Crystal record: La2InSi2 (Immm)

The starting structure is a calculated one from the Alexandria database (agm002318254).

Structure relaxed by r2SCAN in a DFT program. Relaxed separately: PBEsol.

Computing times, on virtual CPUs of a shared AMD EPYC server
Method | k-points | One run
r2SCAN | 11×11×11 | 81 s on 1 CPU
PBEsol | 11×11×11 | 59 s on 1 CPU
r2SCAN+D3(BJ) | 11×11×11 | 46 s on 1 CPU
HSE06 | 9×9×9 | 36 s on 8 CPUs
HSE03+SOC | 9×9×9 | 2.5 min on 16 CPUs
One run is the wall time to compute the 5-atom cell from scratch, at fixed geometry with those k-points, plus any analysis of its bands, orbitals and charges, which differs between methods.

The plasma energy is the unscreened one, from the bands' slopes on the Fermi surface, which was sampled on a fine grid of its own, and not on the k-mesh. It is not the plasmon's energy, which is shifted by transitions between bands. Among metals that have been measured, Drude fits to optical data mostly come within 10% of such values for simple and noble metals. They are up to about 40% lower for transition metals and their compounds, and lower still for strongly correlated ones. The mean over directions is a root mean square. The resistivity is only the part that phonons cause in a perfect, ordered crystal, by the Boltzmann equation with harmonic phonons and no thermal expansion. In tests, half of 74 compounds measured 1.1 to 2 times r2SCAN's value, or 1.2 to 2.1 times PBEsol's, in part from their defects. A quarter measured more, carbides often several times as much, and a few about a third less than was computed. The mean over directions is the inverse of the mean conductivity, and is near a polycrystal's value.

The crystal is orthorhombic, Immm (No. 71), with a = 4.437 Å, b = 6.112 Å, c = 9.343 Å. Its sites are Si 4g (0, 0.307, 0); In 2b (1/2, 0, 0); La 4i (0, 0, 0.288).

Property | Method and value
Formation energy (eV/atom) | r2SCAN gives −0.711, PBEsol gives −0.671
Volume per atom (Å³) | r2SCAN gives 25.34, PBEsol gives 24.24
Resistivity from phonons at 300 K (mean over directions), in μΩ cm | r2SCAN gives 47.8, PBEsol gives 44.7
Drude plasma energy (mean over directions), in eV | r2SCAN gives 3.40, PBEsol gives 3.39

It has no band gap in r2SCAN. It has none in HSE06 or HSE03+SOC either.

A sample of this composition has been made, with a cell that fits Pbam (Jehle et al., 2015).

At 0 K, r2SCAN finds no imaginary vibration in a supercell of 320 atoms.